Relaxed structures: PtSe2

In PtSe2, one Pt atom in 8 was replaced by Rh, W or Bi. All runs used one cell of 24 atoms, in which the atoms and the lattice relaxed.

PtSe2 (R-3m), relaxed in rVV10:
{"group": "R-3m", "cell": {"a": 3.798, "c": 32.611}, "sites": [["Pt", "6c", 0, 0, 0.08], ["Se", "6c", 0, 0, 0.2121], ["Se", "6c", 0, 0, 0.3727]]}

Rh substituting for Pt in PtSe2 (R-3m), 1 in 8, relaxed in r2SCAN+rVV10:
{"group": "R3m", "cell": {"a": 7.429, "c": 32.171}, "sites": [["Pt", "3a", 0, 0, 0.9214], ["Pt", "9b", 0.0001, 0.5001, 0.0785], ["Pt", "9b", 0.1667, 0.3334, 0.2547], ["Rh", "3a", 0, 0, 0.0784], ["Se", "3a", 0, 0, 0.2135], ["Se", "3a", 0, 0, 0.3724], ["Se", "3a", 0, 0, 0.6282], ["Se", "3a", 0, 0, 0.7858], ["Se", "9b", 0, 0.5, 0.6282], ["Se", "9b", 0.0027, 0.5013, 0.7861], ["Se", "9b", 0.1668, 0.3335, 0.547], ["Se", "9b", 0.1686, 0.3372, 0.7056]]}

Rh substituting for Pt in PtSe2 (R-3m), 1 in 8, relaxed in rVV10:
{"group": "R3m", "cell": {"a": 7.591, "c": 32.242}, "sites": [["Pt", "3a", 0, 0, 0.0794], ["Pt", "9b", 0.0001, 0.5001, 0.0794], ["Pt", "9b", 0.1667, 0.3334, 0.254], ["Rh", "3a", 0, 0, 0.9207], ["Se", "3a", 0, 0, 0.2128], ["Se", "3a", 0, 0, 0.3717], ["Se", "3a", 0, 0, 0.6276], ["Se", "3a", 0, 0, 0.7879], ["Se", "9b", 0.0001, 0.5, 0.7878], ["Se", "9b", 0.0043, 0.5022, 0.6277], ["Se", "9b", 0.1667, 0.3335, 0.7052], ["Se", "9b", 0.1683, 0.3367, 0.5458]]}

W substituting for Pt in PtSe2 (R-3m), 1 in 8, relaxed in r2SCAN+rVV10:
{"group": "R3m", "cell": {"a": 7.399, "c": 33.438}, "sites": [["Pt", "3a", 0, 0, 0.9199], ["Pt", "9b", 0.0002, 0.5001, 0.9194], ["Pt", "9b", 0.0006, 0.5003, 0.0804], ["Se", "3a", 0, 0, 0.213], ["Se", "3a", 0, 0, 0.3746], ["Se", "3a", 0, 0, 0.6249], ["Se", "3a", 0, 0, 0.7867], ["Se", "9b", 0.1672, 0.3344, 0.9588], ["Se", "9b", 0.1673, 0.3346, 0.5467], ["Se", "9b", 0.1674, 0.3347, 0.7067], ["Se", "9b", 0.1678, 0.3357, 0.1215], ["W", "3a", 0, 0, 0.0808]]}

W substituting for Pt in PtSe2 (R-3m), 1 in 8, relaxed in rVV10:
{"group": "R3m", "cell": {"a": 7.574, "c": 33.017}, "sites": [["Pt", "3a", 0, 0, 0.9201], ["Pt", "9b", 0.0001, 0.5001, 0.9196], ["Pt", "9b", 0.0004, 0.5002, 0.08], ["Se", "3a", 0, 0, 0.212], ["Se", "3a", 0, 0, 0.373], ["Se", "3a", 0, 0, 0.6261], ["Se", "3a", 0, 0, 0.7875], ["Se", "9b", 0.1672, 0.3345, 0.9601], ["Se", "9b", 0.1673, 0.3346, 0.1224], ["Se", "9b", 0.1674, 0.3349, 0.5457], ["Se", "9b", 0.1686, 0.3372, 0.7054], ["W", "3a", 0, 0, 0.0817]]}

Bi substituting for Pt in PtSe2 (R-3m), 1 in 8, relaxed in r2SCAN+rVV10:
{"group": "R3m", "cell": {"a": 7.475, "c": 33.592}, "sites": [["Bi", "3a", 0, 0, 0.0831], ["Pt", "3a", 0, 0, 0.9193], ["Pt", "9b", 0.0003, 0.5002, 0.0812], ["Pt", "9b", 0.0006, 0.5003, 0.9182], ["Se", "3a", 0, 0, 0.2123], ["Se", "3a", 0, 0, 0.3755], ["Se", "3a", 0, 0, 0.6227], ["Se", "3a", 0, 0, 0.787], ["Se", "9b", 0.0304, 0.5152, 0.3715], ["Se", "9b", 0.1676, 0.3351, 0.9572], ["Se", "9b", 0.1679, 0.3359, 0.5466], ["Se", "9b", 0.1865, 0.373, 0.1253]]}

Bi substituting for Pt in PtSe2 (R-3m), 1 in 8, relaxed in rVV10:
{"group": "R3m", "cell": {"a": 7.675, "c": 32.761}, "sites": [["Bi", "3a", 0, 0, 0.0837], ["Pt", "3a", 0, 0, 0.9206], ["Pt", "9b", 0.0002, 0.5001, 0.0797], ["Pt", "9b", 0.0016, 0.5008, 0.9191], ["Se", "3a", 0, 0, 0.2113], ["Se", "3a", 0, 0, 0.3727], ["Se", "3a", 0, 0, 0.6253], ["Se", "3a", 0, 0, 0.7872], ["Se", "9b", 0.0271, 0.5136, 0.3688], ["Se", "9b", 0.1679, 0.3359, 0.9597], ["Se", "9b", 0.1683, 0.3365, 0.5463], ["Se", "9b", 0.1883, 0.3765, 0.1262]]}
